Relaxed structures: BaIrIn2

Films of BaIrIn2 with (11-20) faces were cut to different thicknesses. Each has the bulk's composition, and bare surfaces. Indices refer to the conventional cell of the ordered crystal (R3m). The in-plane lattice was held at the bulk's, and all atoms relaxed.

BaIrIn2 (R3m), relaxed in PBEsol:
{"group": "R3m", "cell": {"a": 4.652, "c": 17.633}, "sites": [["Ba", "3a", 0, 0, 0.0004], ["In", "3a", 0, 0, 0.5385], ["In", "3a", 0, 0, 0.7976], ["Ir", "3a", 0, 0, 0.1818]]}

The (11-20) surface of BaIrIn2 (R3m), 4.7 Å film, relaxed in r2SCAN:
8
Lattice="8.0901 -0.0751 0 -2.6252 6.0566 0 0 0 15.3259" pbc="T T F"
In -1.691 4.296 6.019
Ba 2.801 2.471 6.156
In 5.358 -0.037 6.902
Ir 0.171 5.494 7.509
Ir 5.529 2.428 7.817
In 0 3.029 8.424
Ba 5.534 5.462 9.17
In 3.667 1.231 9.307

The (11-20) surface of BaIrIn2 (R3m), 4.7 Å film, relaxed in PBEsol:
8
Lattice="7.9625 0.0008 0 -2.528 5.9474 0 0 0 15.3259" pbc="T T F"
Ba 3.041 2.296 5.919
In 6.032 4.517 6.152
In 2.835 5.799 7.29
Ir 0.174 5.451 7.503
Ir 5.42 2.478 7.822
In 0.118 2.825 8.035
In 3.314 1.543 9.174
Ba -2.204 5.269 9.407

The (11-20) surface of BaIrIn2 (R3m), 7.0 Å film, relaxed in r2SCAN:
12
Lattice="8.0901 -0.0751 0 -2.6252 6.0566 0 0 0 17.6517" pbc="T T F"
Ba 2.427 3.207 5.919
In -1.444 3.359 6.429
In 5.197 0.575 6.752
Ir 0.408 5.099 7.198
In 3.119 1.268 8.826
Ir 5.749 2.276 8.826
In 0.472 3.023 8.826
Ba 5.493 5.555 8.826
Ir 0.408 5.099 10.454
In 5.197 0.575 10.9
In -1.444 3.359 11.223
Ba 2.427 3.207 11.733

The (11-20) surface of BaIrIn2 (R3m), 7.0 Å film, relaxed in PBEsol:
12
Lattice="7.9625 0.0008 0 -2.528 5.9474 0 0 0 17.6517" pbc="T T F"
Ba 2.424 3.193 5.963
In -1.403 3.311 6.414
In 5.129 0.617 6.756
Ir 0.449 5.027 7.241
In 3.072 1.309 8.826
Ir 5.681 2.315 8.826
In 0.487 2.925 8.826
Ba 5.469 5.502 8.826
Ir 0.449 5.027 10.41
In 5.129 0.617 10.896
In -1.403 3.311 11.238
Ba 2.424 3.193 11.689

The (11-20) surface of BaIrIn2 (R3m), 9.3 Å film, relaxed in r2SCAN:
16
Lattice="8.0901 -0.0751 0 -2.6252 6.0566 0 0 0 19.9776" pbc="T T F"
Ba 2.383 3.006 6.135
In 6.575 3.201 6.382
In 5.171 0.593 6.495
Ir 0.337 5.138 6.786
Ba -2.577 5.979 8.463
Ir 5.772 2.183 8.785
In 3.445 0.695 8.922
In 0.262 3.58 8.989
In 5.62 0.514 10.988
In 6.177 3.686 11.055
Ir 0.414 5.249 11.192
Ba 2.781 2.913 11.515
Ir 5.695 2.072 13.191
In -0.187 3.659 13.483
In 3.843 0.21 13.595
Ba 7.741 -0.06 13.843

The (11-20) surface of BaIrIn2 (R3m), 9.3 Å film, relaxed in PBEsol:
16
Lattice="7.9625 0.0008 0 -2.528 5.9474 0 0 0 19.9776" pbc="T T F"
Ba 2.381 2.974 6.19
In 6.492 3.219 6.381
In 5.106 0.609 6.518
Ir 0.365 5.078 6.818
Ba -2.472 5.872 8.445
Ir 5.71 2.212 8.789
In 3.367 0.76 8.936
In 0.311 3.509 9.009
In 5.557 0.535 10.969
In 6.084 3.734 11.041
Ir 0.465 5.185 11.188
Ba 2.773 2.898 11.532
Ir 5.61 2.105 13.159
In -0.14 3.582 13.459
In 3.775 0.245 13.596
Ba 7.626 0 13.787
